Relaxed structures: Ta3VN4

One point defect at a time was put into Ta3VN4: V vacancy; Ta-on-V antisite; V-on-Ta antisite (site 2 of 2). The perfect cell has 32 atoms. Its lattice was held, and the atoms relaxed.

Ta3VN4 (P-6m2), relaxed in MS-B86bl (VASP):
{"group": "P-6m2", "cell": {"a": 2.9, "c": 11.304}, "sites": [["N", "2i", "2/3", "1/3", 0.1163], ["N", "2i", "2/3", "1/3", 0.3718], ["Ta", "1b", 0, 0, 0.5], ["Ta", "2g", 0, 0, 0.2431], ["V", "1a", 0, 0, 0]]}

A neutral V vacancy in Ta3VN4 (P-6m2), 32-atom cell, spin-polarized, relaxed in r2SCAN (our DFT code):
{"group": "P-6m2", "cell": {"a": 5.799, "c": 11.282}, "sites": [["N", "2h", "1/3", "2/3", 0.1145], ["N", "2h", "1/3", "2/3", 0.3725], ["N", "6n", 0.3315, 0.1658, 0.3705], ["N", "6n", 0.353, 0.1765, 0.1199], ["Ta", "1b", 0, 0, 0.5], ["Ta", "2g", 0, 0, 0.2306], ["Ta", "3k", 0.0003, 0.5002, 0.5], ["Ta", "6n", 0.501, 0.0021, 0.2428], ["V", "3j", 0.5082, 0.0163, 0]]}

A neutral V vacancy in Ta3VN4 (P-6m2), 32-atom cell, spin-polarized, relaxed in PBEsol (our DFT code):
{"group": "P-6m2", "cell": {"a": 5.771, "c": 11.23}, "sites": [["N", "2h", "1/3", "2/3", 0.1144], ["N", "2h", "1/3", "2/3", 0.3724], ["N", "6n", 0.3312, 0.1656, 0.3705], ["N", "6n", 0.3532, 0.1766, 0.1194], ["Ta", "1b", 0, 0, 0.5], ["Ta", "2g", 0, 0, 0.2304], ["Ta", "3k", 0.0003, 0.5002, 0.5], ["Ta", "6n", 0.5012, 0.0024, 0.2429], ["V", "3j", 0.5082, 0.0164, 0]]}

A neutral V vacancy in Ta3VN4 (P-6m2), 32-atom cell, spin-polarized, relaxed in MS-B86bl (VASP) (doubtful):
{"group": "P-6m2", "cell": {"a": 5.801, "c": 11.304}, "sites": [["N", "2h", "1/3", "2/3", 0.1143], ["N", "2h", "1/3", "2/3", 0.3729], ["N", "6n", 0.3317, 0.1659, 0.3707], ["N", "6n", 0.3515, 0.1757, 0.1204], ["Ta", "1b", 0, 0, 0.5], ["Ta", "2g", 0, 0, 0.2318], ["Ta", "3k", 0.0003, 0.5002, 0.5], ["Ta", "6n", 0.501, 0.0019, 0.243], ["V", "3j", 0.5081, 0.0163, 0]]}

A neutral Ta-on-V antisite in Ta3VN4 (P-6m2), 32-atom cell, relaxed in r2SCAN (our DFT code):
{"group": "P-6m2", "cell": {"a": 5.799, "c": 11.282}, "sites": [["N", "2h", "1/3", "2/3", 0.1168], ["N", "2h", "1/3", "2/3", 0.3723], ["N", "6n", 0.3344, 0.1672, 0.3729], ["N", "6n", 0.3353, 0.1677, 0.1188], ["Ta", "1a", 0, 0, 0], ["Ta", "1b", 0, 0, 0.5], ["Ta", "2g", 0, 0, 0.2471], ["Ta", "3k", 0.0001, 0.5001, 0.5], ["Ta", "6n", 0.5001, 0.0001, 0.2442], ["V", "3j", 0.0038, 0.5019, 0]]}

A neutral Ta-on-V antisite in Ta3VN4 (P-6m2), 32-atom cell, relaxed in PBEsol (our DFT code):
{"group": "P-6m2", "cell": {"a": 5.771, "c": 11.23}, "sites": [["N", "2h", "1/3", "2/3", 0.1165], ["N", "2h", "1/3", "2/3", 0.3722], ["N", "6n", 0.3344, 0.1672, 0.3728], ["N", "6n", 0.3364, 0.1682, 0.1185], ["Ta", "1a", 0, 0, 0], ["Ta", "1b", 0, 0, 0.5], ["Ta", "2g", 0, 0, 0.2469], ["Ta", "3k", 0.0002, 0.5001, 0.5], ["Ta", "6n", 0.5, 0.0001, 0.2441], ["V", "3j", 0.003, 0.5015, 0]]}

A neutral Ta-on-V antisite in Ta3VN4 (P-6m2), 32-atom cell, relaxed in MS-B86bl (VASP):
{"group": "P-6m2", "cell": {"a": 5.801, "c": 11.304}, "sites": [["N", "2h", "1/3", "2/3", 0.1173], ["N", "2h", "1/3", "2/3", 0.3723], ["N", "6n", 0.3343, 0.1672, 0.3729], ["N", "6n", 0.3354, 0.1677, 0.119], ["Ta", "1a", 0, 0, 0], ["Ta", "1b", 0, 0, 0.5], ["Ta", "2g", 0, 0, 0.2471], ["Ta", "3k", 0.0002, 0.5001, 0.5], ["Ta", "6n", 0.5001, 0.0001, 0.2444], ["V", "3j", 0.0051, 0.5026, 0]]}

A neutral V-on-Ta antisite (site 2 of 2) in Ta3VN4 (P-6m2), 32-atom cell, relaxed in r2SCAN (our DFT code):
{"group": "P-6m2", "cell": {"a": 5.799, "c": 11.282}, "sites": [["N", "2h", "1/3", "2/3", 0.1163], ["N", "2h", "1/3", "2/3", 0.373], ["N", "6n", 0.3322, 0.1661, 0.3743], ["N", "6n", 0.3324, 0.1662, 0.1168], ["Ta", "2g", 0, 0, 0.2464], ["Ta", "3k", 0.5011, 0.0023, 0.5], ["Ta", "6n", 0, 0.5, 0.2439], ["V", "1a", 0, 0, 0], ["V", "1b", 0, 0, 0.5], ["V", "3j", 0, 0.5, 0]]}

A neutral V-on-Ta antisite (site 2 of 2) in Ta3VN4 (P-6m2), 32-atom cell, relaxed in PBEsol (our DFT code):
{"group": "P-6m2", "cell": {"a": 5.771, "c": 11.23}, "sites": [["N", "2h", "1/3", "2/3", 0.1158], ["N", "2h", "1/3", "2/3", 0.3728], ["N", "6n", 0.3312, 0.1656, 0.3744], ["N", "6n", 0.3325, 0.1662, 0.1163], ["Ta", "2g", 0, 0, 0.2461], ["Ta", "3k", 0.5009, 0.0019, 0.5], ["Ta", "6n", 0.0001, 0.5, 0.2439], ["V", "1a", 0, 0, 0], ["V", "1b", 0, 0, 0.5], ["V", "3j", 0.5, 0, 0]]}

A neutral V-on-Ta antisite (site 2 of 2) in Ta3VN4 (P-6m2), 32-atom cell, relaxed in MS-B86bl (VASP):
{"group": "P-6m2", "cell": {"a": 5.801, "c": 11.304}, "sites": [["N", "2h", "1/3", "2/3", 0.1166], ["N", "2h", "1/3", "2/3", 0.3731], ["N", "6n", 0.3321, 0.1661, 0.3744], ["N", "6n", 0.3325, 0.1662, 0.1171], ["Ta", "2g", 0, 0, 0.2464], ["Ta", "3k", 0.5011, 0.0021, 0.5], ["Ta", "6n", 0.5, 0.0001, 0.2442], ["V", "1a", 0, 0, 0], ["V", "1b", 0, 0, 0.5], ["V", "3j", 0.5, 0, 0]]}
